Relaxed structures: Ag2ZnSnS4

In Ag2ZnSnS4, one S atom in 16 was replaced by O or I. All runs used one cell of 32 atoms, in which the atoms and the lattice relaxed.

Ag2ZnSnS4 (I-42m), relaxed in r2SCAN+D3(BJ)-ATM (our DFT code):
{"group": "I-42m", "cell": {"a": 5.458, "c": 12.154}, "sites": [["Ag", "4d", 0, 0.5, 0.25], ["S", "8i", 0.244, 0.244, 0.1148], ["Sn", "2b", 0, 0, 0.5], ["Zn", "2a", 0, 0, 0]]}

O substituting for S in Ag2ZnSnS4 (I-42m), 1 in 16, relaxed in r2SCAN (our DFT code):
32
Lattice="5.4051 -5.4051 -0.0031 5.4531 5.4531 0 -5.4325 -0.0206 12.1155" pbc="T T T"
Zn 5.417 0.036 0.013
Sn 2.739 2.714 0.019
S 4.078 -4.078 1.305
S 1.307 -1.307 1.401
S 6.744 -1.291 1.403
S 4.113 1.34 1.466
Ag 5.366 -2.7 3.003
Ag 8.153 0.087 3.003
Ag 2.692 -0.014 3.105
Ag 5.467 2.761 3.105
S 1.353 1.425 4.72
S 4.028 4.1 4.72
S 4.035 -1.416 4.752
S 6.869 1.418 4.752
Sn 5.431 0.022 6.1
Sn -0.068 0.068 6.134
Zn 2.707 2.747 6.1
Zn 2.857 -2.857 6.201
O -1.298 1.298 7.139
S 1.382 -1.382 7.468
S 4.035 1.418 7.49
S 1.399 4.054 7.551
Ag -2.543 0.203 8.884
Ag -0.203 2.543 8.884
Ag -0.009 -2.695 9.123
Ag 2.695 0.009 9.123
S 1.377 -4.118 10.683
S 4.118 -1.377 10.683
S -1.361 -1.256 10.687
S 1.256 1.361 10.687
Sn 2.686 2.767 12.049
Zn 0.037 5.416 12.048

O substituting for S in Ag2ZnSnS4 (I-42m), 1 in 16, relaxed in PBEsol (our DFT code):
32
Lattice="5.4025 -5.4025 0.0002 5.4441 5.4441 0 -5.4231 -0.021 11.8033" pbc="T T T"
Zn 5.406 0.038 0.019
Sn 2.73 2.714 0.021
S 4.084 -4.084 1.307
S 1.297 -1.297 1.404
S 6.724 -1.28 1.407
S 4.111 1.333 1.472
Ag 5.37 -2.702 2.927
Ag 8.146 0.074 2.927
Ag 2.69 -0.013 3.03
Ag 5.457 2.754 3.03
S 4.016 -1.431 4.589
S 1.353 1.423 4.562
S 6.875 1.429 4.589
S 4.021 4.091 4.562
Sn 5.419 0.025 5.925
Zn 2.704 2.74 5.925
Sn -0.076 0.076 5.999
Zn 2.848 -2.848 6.059
O -1.315 1.315 7.011
S 1.393 -1.393 7.314
S 4.02 1.424 7.325
S 1.402 4.042 7.36
Ag -2.569 0.138 8.663
Ag -0.138 2.569 8.663
Ag 0 -2.709 8.892
Ag 2.709 0 8.892
S 1.377 -4.13 10.375
S 4.13 -1.377 10.375
S -1.339 -1.25 10.377
S 1.25 1.339 10.377
Sn 2.685 2.76 11.74
Zn 0.037 5.407 11.737

O substituting for S in Ag2ZnSnS4 (I-42m), 1 in 16, relaxed in r2SCAN+D3(BJ)-ATM (our DFT code):
32
Lattice="5.3796 -5.3796 -0.0056 5.4267 5.4267 0 -5.4093 -0.0173 12.0754" pbc="T T T"
Zn 5.392 0.035 0.011
Sn 2.726 2.701 0.021
S 4.062 -4.062 1.296
S 1.299 -1.299 1.4
S 6.711 -1.284 1.401
S 4.096 1.331 1.465
Ag 5.334 -2.688 2.99
Ag 8.114 0.092 2.99
Ag 2.68 -0.015 3.094
Ag 5.441 2.747 3.094
S 4.014 -1.411 4.733
S 1.35 1.422 4.7
S 6.838 1.413 4.733
S 4.005 4.077 4.7
Sn 5.406 0.021 6.081
Sn -0.061 0.061 6.108
Zn 2.69 2.737 6.084
Zn 2.84 -2.84 6.181
O -1.289 1.289 7.112
S 1.381 -1.381 7.447
S 4.013 1.413 7.467
S 1.392 4.034 7.539
Ag -2.528 0.222 8.85
Ag -0.222 2.528 8.85
Ag -0.017 -2.679 9.096
Ag 2.679 0.017 9.096
S 1.368 -4.098 10.641
S 4.098 -1.368 10.641
S -1.359 -1.24 10.646
S 1.24 1.359 10.646
Sn 2.669 2.758 12.005
Zn 0.036 5.391 12.005

O substituting for S in Ag2ZnSnS4 (I-42m), 1 in 16, relaxed in LDA (CP2K):
32
Lattice="5.3492 -5.3492 -0.0031 5.3828 5.3828 0 -5.3695 -0.0133 11.6965" pbc="T T T"
Zn 5.35 0.033 0.017
Sn 2.699 2.683 0.023
S 4.047 -4.047 1.28
S 1.289 -1.289 1.393
S 6.656 -1.274 1.393
S 4.067 1.316 1.458
Ag 5.306 -2.681 2.896
Ag 8.063 0.077 2.896
Ag 2.665 -0.017 3.006
Ag 5.4 2.718 3.006
S 1.342 1.412 4.518
S 3.971 4.041 4.518
S 3.982 -1.416 4.551
S 6.799 1.401 4.551
Sn 5.369 0.013 5.888
Sn -0.065 0.065 5.927
Zn 2.665 2.718 5.89
Zn 2.812 -2.812 5.997
O -1.294 1.294 6.922
S 1.38 -1.38 7.249
S 3.978 1.404 7.26
S 1.381 4.002 7.329
Ag -2.508 0.202 8.567
Ag -0.203 2.508 8.567
Ag -0.012 -2.671 8.82
Ag 2.671 0.012 8.82
S 1.369 -4.083 10.274
S 4.083 -1.369 10.274
S -1.34 -1.221 10.277
S 1.221 1.34 10.277
Sn 2.65 2.733 11.628
Zn 0.038 5.345 11.624

I substituting for S in Ag2ZnSnS4 (I-42m), 1 in 16, relaxed in r2SCAN (our DFT code):
32
Lattice="5.5637 -5.5637 -0.0428 5.5237 5.5237 0 -5.589 0.0653 12.2965" pbc="T T T"
Sn 2.82 -2.82 0.032
Sn 8.324 -2.801 -0.043
Zn 5.532 -5.532 0.079
S 6.894 -1.37 1.31
S 4.211 1.313 1.303
S 1.39 -1.39 1.39
S 4.194 -4.194 1.485
Ag 5.653 -2.763 3.044
Ag 2.873 -0.06 2.992
Ag 8.287 -0.129 3.044
Ag 5.583 2.651 2.992
S 1.571 1.42 4.577
S 4.104 3.953 4.577
S 4.164 -1.456 4.701
S 6.98 1.36 4.701
Sn -0.119 0.119 5.899
Zn 2.503 -2.503 5.983
Zn 2.849 2.675 6.045
Sn 5.553 -0.03 6.112
S 1.456 4.067 7.445
S 1.264 -1.264 7.454
S 4.16 1.363 7.526
I -1.718 1.718 7.982
Ag 0.014 -2.692 9.134
Ag 2.692 -0.014 9.134
Ag -3.197 -0.271 9.513
Ag 0.271 3.197 9.513
S 1.222 -4.111 10.925
S -1.379 -1.382 10.872
S 4.111 -1.222 10.925
S 1.382 1.379 10.872
Zn -0.039 0.039 12.204

I substituting for S in Ag2ZnSnS4 (I-42m), 1 in 16, relaxed in PBEsol (our DFT code):
32
Lattice="5.5721 -5.5721 -0.0161 5.5433 5.5433 0 -5.5751 0.0318 11.8845" pbc="T T T"
Sn 2.768 2.775 0.025
Zn 5.546 -5.546 0.062
Sn 2.809 -2.809 0.052
S 6.891 -1.348 1.347
S 4.229 1.314 1.336
S 1.353 -1.353 1.4
S 4.22 -4.22 1.47
Ag 5.595 -2.759 2.949
Ag 8.302 -0.052 2.949
Ag 2.804 -0.003 2.92
Ag 5.546 2.74 2.92
S 1.582 1.553 4.427
S 3.99 3.962 4.427
S 4.137 -1.434 4.493
S 6.978 1.406 4.493
Sn 0.115 -0.115 5.569
Zn 2.631 -2.631 5.791
Sn 5.543 0 5.918
Zn 2.82 2.724 5.979
S 1.398 -1.398 7.279
S 1.433 4.11 7.282
S 4.139 1.404 7.362
I -1.444 1.444 7.512
Ag 0.016 -2.729 8.861
Ag 2.729 -0.016 8.861
Ag -3.137 -0.26 9.222
Ag 0.26 3.137 9.222
S 1.253 -4.142 10.53
S -1.343 -1.387 10.494
S 4.142 -1.253 10.53
S 1.387 1.343 10.494
Zn -0.015 0.015 11.833

I substituting for S in Ag2ZnSnS4 (I-42m), 1 in 16, relaxed in r2SCAN+D3(BJ)-ATM (our DFT code):
32
Lattice="5.5259 -5.5259 -0.0471 5.4925 5.4925 0 -5.559 0.0665 12.2698" pbc="T T T"
Sn 2.802 -2.802 0.029
Zn 5.49 -5.49 0.08
S 6.846 -1.353 1.302
S 4.187 1.305 1.304
S 1.379 -1.379 1.388
S 4.165 -4.165 1.492
Ag 5.628 -2.739 3.034
Ag 2.872 -0.078 2.984
Ag 8.231 -0.135 3.034
Ag 5.57 2.621 2.984
S 1.574 1.402 4.56
S 4.091 3.919 4.56
S 4.141 -1.459 4.694
S 6.951 1.352 4.694
Sn -0.157 0.157 5.866
Zn 2.466 -2.466 5.974
Zn 2.844 2.649 6.033
Sn 5.525 -0.033 6.098
S 1.22 -1.22 7.423
S 1.463 4.03 7.429
S 4.142 1.35 7.518
I -1.732 1.732 7.984
Ag 0.015 -2.658 9.104
Ag 2.658 -0.015 9.104
Ag -3.188 -0.267 9.491
Ag 0.267 3.188 9.491
S -1.373 -1.368 10.841
S 1.368 1.373 10.841
S 1.198 -4.078 10.895
S 4.078 -1.198 10.895
Sn 2.711 -2.711 12.221
Zn -0.048 0.048 12.17

I substituting for S in Ag2ZnSnS4 (I-42m), 1 in 16, relaxed in LDA (CP2K):
32
Lattice="5.5207 -5.5207 -0.0234 5.4891 5.4891 0 -5.5304 0.0413 11.7924" pbc="T T T"
Sn 2.785 -2.785 0.05
Sn 2.743 2.746 0.022
Zn 5.488 -5.488 0.06
S 6.828 -1.339 1.325
S 4.189 1.3 1.32
S 1.343 -1.343 1.382
S 4.177 -4.177 1.461
Ag 5.549 -2.729 2.922
Ag 8.218 -0.06 2.922
Ag 2.785 -0.013 2.887
Ag 5.502 2.704 2.887
S 1.569 1.526 4.384
S 3.963 3.92 4.384
S 4.099 -1.423 4.453
S 6.912 1.39 4.453
Sn 0.084 -0.084 5.541
Zn 2.598 -2.598 5.741
Sn 5.492 -0.003 5.864
Zn 2.801 2.688 5.92
S 1.369 -1.369 7.211
S 1.423 4.066 7.206
S 4.105 1.385 7.301
I -1.455 1.455 7.491
Ag 0.008 -2.689 8.785
Ag 2.689 -0.008 8.785
Ag -3.139 -0.263 9.159
Ag 0.263 3.139 9.159
S 1.228 -4.09 10.443
S -1.341 -1.369 10.409
S 4.09 -1.228 10.443
S 1.369 1.341 10.409
Zn -0.024 0.024 11.732
